Relaxed structures: Ge2Si5

One point defect at a time was put into Ge2Si5: Si vacancy (site 4 of 10); Si vacancy (site 8 of 10). The perfect cell has 28 atoms. Its lattice was held, and the atoms relaxed.

A neutral Si vacancy (site 4 of 10) in Ge2Si5 (P1), 28-atom cell, relaxed in PBEsol (GPAW):
27
Lattice="6.4525 1.9483 0.0012 0 7.7931 0 -1.1709 3.8966 11.6158" pbc="T T T"
Si 4.161 1.966 0.389
Si 4.126 5.836 0.477
Si 1.789 2.031 0.663
Si 1.792 5.837 0.774
Ge 1.171 7.846 1.98
Ge 1.199 3.9 2.087
Si 5.246 9.744 2.492
Si 5.268 5.827 2.569
Si 4.7 3.85 3.811
Si 4.687 7.81 3.762
Si 2.343 7.803 4.147
Si 2.36 3.876 4.226
Si 1.749 5.854 5.401
Si 1.75 9.71 5.441
Si -0.579 5.865 5.829
Si 5.855 11.577 5.919
Ge 5.246 5.833 7.044
Ge 5.288 9.63 7.371
Si 2.842 5.906 7.513
Si 2.824 9.653 7.563
Si 2.33 3.891 8.665
Si 2.059 7.781 8.83
Si 0.03 3.927 9.101
Ge -0.446 6.144 10.013
Ge -0.436 9.602 10.189
Ge 3.567 7.838 10.727
Ge 3.573 11.654 10.754

A neutral Si vacancy (site 8 of 10) in Ge2Si5 (P1), 28-atom cell, relaxed in PBEsol (GPAW):
27
Lattice="6.4525 1.9483 0.0012 0 7.7931 0 -1.1709 3.8966 11.6158" pbc="T T T"
Si 4.149 2.102 0.265
Si 4.119 5.848 0.408
Si 1.817 1.977 0.8
Si 1.807 5.826 0.842
Ge 1.163 7.812 2.07
Ge 1.201 3.878 2.165
Si 5.209 9.799 2.425
Si 5.242 5.833 2.5
Si 4.627 7.818 3.671
Si 4.677 3.895 3.772
Si 2.305 7.786 4.225
Si 2.363 3.837 4.329
Si 1.707 5.832 5.459
Si 1.753 9.665 5.61
Si 5.805 7.796 5.734
Si 5.8 3.906 5.864
Ge 5.102 5.908 7.103
Ge 5.261 9.692 7.117
Si 2.655 5.996 7.639
Si 2.871 9.54 7.797
Si 2.317 3.882 8.69
Si 0.549 7.668 8.858
Si 0.011 3.855 9.119
Ge -0.466 5.917 10.259
Ge -0.424 9.573 10.274
Ge 3.465 7.993 10.395
Ge 3.553 11.71 10.767
